Relaxed structures: SiC

Biaxial strain was applied to SiC in the (10-10) plane. Positive strain is tensile. The atoms and the rest of the lattice relaxed, so that the only stress is the imposed one.

SiC (R3m), -0.8% biaxial strain in the (10-10) plane, relaxed in PBEsol (VASP):
{"group": "Cm", "cell": {"a": 5.351, "b": 3.056, "c": 17.58, "beta": 95.79}, "sites": [["C", "2a", 0.0325, 0.5, 0.6068], ["C", "2a", 0.1537, 0, 0.4642], ["C", "2a", 0.1801, 0.5, 0.0356], ["C", "2a", 0.2486, 0, 0.7501], ["C", "2a", 0.2748, 0.5, 0.3215], ["C", "2a", 0.3959, 0, 0.1782], ["C", "2a", 0.4643, 0.5, 0.8928], ["Si", "2a", 0.0007, 0, 0.0001], ["Si", "2a", 0.0691, 0.5, 0.7144], ["Si", "2a", 0.1886, 0, 0.5715], ["Si", "2a", 0.2164, 0.5, 0.1429], ["Si", "2a", 0.2849, 0, 0.8574], ["Si", "2a", 0.3097, 0.5, 0.4288], ["Si", "2a", 0.4307, 0, 0.2858]]}

SiC (R3m), +0.8% biaxial strain in the (10-10) plane, relaxed in PBEsol (VASP):
{"group": "Cm", "cell": {"a": 5.321, "b": 3.105, "c": 17.862, "beta": 95.73}, "sites": [["C", "2a", 0.0386, 0.5, 0.607], ["C", "2a", 0.1557, 0, 0.4643], ["C", "2a", 0.1771, 0.5, 0.0357], ["C", "2a", 0.2515, 0, 0.7503], ["C", "2a", 0.2729, 0.5, 0.3216], ["C", "2a", 0.3898, 0, 0.1784], ["C", "2a", 0.4642, 0.5, 0.893], ["Si", "2a", 0.0737, 0.5, 0.7143], ["Si", "2a", 0.1923, 0, 0.5713], ["Si", "2a", 0.2122, 0.5, 0.1427], ["Si", "2a", 0.2866, 0, 0.8572], ["Si", "2a", 0.3095, 0.5, 0.4286], ["Si", "2a", 0.4266, 0, 0.2857], ["Si", "2a", 0.4994, 0.5, 0]]}

SiC (R3m), +1.6% biaxial strain in the (10-10) plane, relaxed in PBEsol (VASP):
{"group": "Cm", "cell": {"a": 5.308, "b": 3.13, "c": 18.003, "beta": 95.7}, "sites": [["C", "2a", 0.0413, 0.5, 0.607], ["C", "2a", 0.1567, 0, 0.4644], ["C", "2a", 0.1757, 0.5, 0.0358], ["C", "2a", 0.2528, 0, 0.7503], ["C", "2a", 0.272, 0.5, 0.3217], ["C", "2a", 0.387, 0, 0.1784], ["C", "2a", 0.4642, 0.5, 0.893], ["Si", "2a", 0.0758, 0.5, 0.7142], ["Si", "2a", 0.194, 0, 0.5713], ["Si", "2a", 0.2103, 0.5, 0.1426], ["Si", "2a", 0.2873, 0, 0.8572], ["Si", "2a", 0.3094, 0.5, 0.4285], ["Si", "2a", 0.4247, 0, 0.2856], ["Si", "2a", 0.4988, 0.5, 0.9999]]}

SiC (R3m), +1.6% biaxial strain in the (10-10) plane, other dimensions held, relaxed in PBEsol (VASP):
{"group": "Cm", "cell": {"a": 5.336, "b": 3.13, "c": 18.002, "beta": 95.67}, "sites": [["C", "2a", 0.0396, 0.5, 0.607], ["C", "2a", 0.1561, 0, 0.4644], ["C", "2a", 0.1765, 0.5, 0.0358], ["C", "2a", 0.252, 0, 0.7503], ["C", "2a", 0.2725, 0.5, 0.3217], ["C", "2a", 0.3887, 0, 0.1784], ["C", "2a", 0.4642, 0.5, 0.893], ["Si", "2a", 0.0746, 0.5, 0.7143], ["Si", "2a", 0.193, 0, 0.5713], ["Si", "2a", 0.2115, 0.5, 0.1427], ["Si", "2a", 0.2869, 0, 0.8572], ["Si", "2a", 0.3094, 0.5, 0.4286], ["Si", "2a", 0.4258, 0, 0.2856], ["Si", "2a", 0.4992, 0.5, 0.9999]]}
